GdRhGa (P-62m)

GdRhGa was derived from LaRhGa (P-62m) by replacing La by Gd.

The geometry is from PBEsol (VASP, 500 eV cutoff) under symmetry constraints. Values from the machine-learned potential MACE-MPA-0, r2SCAN (VASP) and BEEF-vdW (VASP) follow a separate relaxation.

Computing times, on virtual CPUs of a shared Intel Xeon server
Method | k-points | One run
PBEsol (VASP) | 5×5×7 | 6.1 min on 16 CPUs
BEEF-vdW (VASP) | 5×5×7 | 9 min on 16 CPUs
r2SCAN (VASP) | 5×5×7 | 7.1 min on 16 CPUs
MACE-MPA-0 | n/a | under 1 s on 1 CPU
One run is the wall time to compute the 9-atom cell from scratch, at fixed geometry with those k-points, plus any analysis of its bands, orbitals and charges, which differs between methods.

PBEsol: Without U the 4f levels lie too near the Fermi level. r2SCAN: Without U the 4f levels lie too near the Fermi level. BEEF-vdW: Without U the 4f levels lie too near the Fermi level. BEEF-vdW is a GGA with nonlocal correlation for dispersion forces, fitted with surface chemistry in mind. The density of states is a broadened average over interpolated bands, and can be 20% or more from the value at the Fermi level itself. The spins were started parallel, and another order may lie lower.

Property | PBEsol | MACE-MPA-0 | r2SCAN | BEEF-vdW
Formation energy (eV/atom) | −0.855 | −0.869 | −0.870 | −0.846
Spin moment per atom (μB) | 2.35 | n/a | 2.40 | 2.34
Volume per atom (Å³) | 18.68 | 19.62 | 19.20 | 19.93
Bulk modulus (GPa) | n/a | 91 | n/a | n/a
Density of states at E_F (states/eV per atom) | 0.68 | n/a | 0.63 | 0.69

It has no band gap in PBEsol. OFR2 in the program VASP has no result, as it failed a test of convergence.

At 0 K, MACE-MPA-0 finds no imaginary vibration in a supercell of 18 atoms.

The crystal is hexagonal (P-62m). Its primitive cell in extended XYZ format, in Å:
9
Lattice="7.1112 0 0 -3.5556 6.1585 0 0 0 3.8396" pbc="T T T"
Ga -0.884 1.531 1.92
Ga 1.767 0 1.92
Ga 2.672 4.628 1.92
Rh 0 0 0
Rh 3.556 2.053 1.92
Rh 0 4.106 1.92
Gd -2.097 3.632 0
Gd 4.193 0 0
Gd 1.459 2.527 0